Cubic Cr3Cu from first principles

Cr3Cu was derived from Cr3Pt (Pm-3n) by replacing Pt by Cu.

Method
PBEsol: plane-wave DFT (our DFT code), gave the structure
HSE06: hybrid DFT (our DFT code), at the PBEsol geometry
SevenNet-0: machine-learned potential, relaxed for itself

Computing times, on virtual CPUs of a shared Intel Xeon server
Method | k-points | One run
PBEsol (our DFT code) | 8×8×8 | 26 s on 1 CPU
OFR2 (VASP) | 8×8×8 | not given
r2SCAN (Quantum ESPRESSO) | 8×8×8 | not given
HSE06 (our DFT code) | 8×8×8 | 47 s on 8 CPUs
SevenNet-0 | n/a | under 1 s on 1 CPU
PBEsol+DMFT (w2dynamics) | 14×14×14 | not given
One run is the wall time to compute the 8-atom cell from scratch, at fixed geometry with those k-points, plus any analysis of its bands, orbitals and charges, which differs between methods. DMFT's k-points and times are for primitive cells, which can have fewer atoms, and one run covers its bands and all the iterations of its loop.

The properties listed below are for a state with no moment on Cr. HSE06 tends to make a metal's bands too wide and its moments too large, so a GGA is often nearer to measurement. The density of states is a broadened average over interpolated bands, and can be 20% or more from the value at the Fermi level itself.

Structure
The crystal is cubic (Pm-3n). Its primitive cell in POSCAR format:
Cr3Cu
1.0
4.4737 0 0
0 4.4737 0
0 0 4.4737
Cr Cu
6 2
Direct
0.25 0 0.5
0.75 0 0.5
0.5 0.75 0
0.5 0.25 0
0 0.5 0.75
0 0.5 0.25
0 0 0
0.5 0.5 0.5

Properties
Property | Method and value
Formation energy (eV/atom) | PBEsol gives 0.216, SevenNet-0 gives 0.115
Volume per atom (Å³) | PBEsol gives 11.19, SevenNet-0 gives 11.47
Bulk modulus (GPa) | SevenNet-0 gives 232
Density of states within 0.4 eV of E_F (states/eV per atom) | PBEsol gives 1.13, HSE06 gives 0.69

It has no band gap in PBEsol, and the states at the Fermi level are mainly Cr d. It has none in HSE06 either. Dynamical mean-field theory (PBEsol+DMFT in w2dynamics; U = 4.5 eV and J = 0.7 eV on Cr d; U = 9.4 eV and J = 0.98 eV on Cu d) describes the paramagnet at 600 K. Such results depend on U and J. The paramagnet is a Fermi liquid. It has a mass enhancement of 1.4 and no large unscreened d moment.

Stability
At 0 K, SevenNet-0 finds no imaginary vibration in a supercell of 64 atoms. In PBEsol it is unstable against its elements.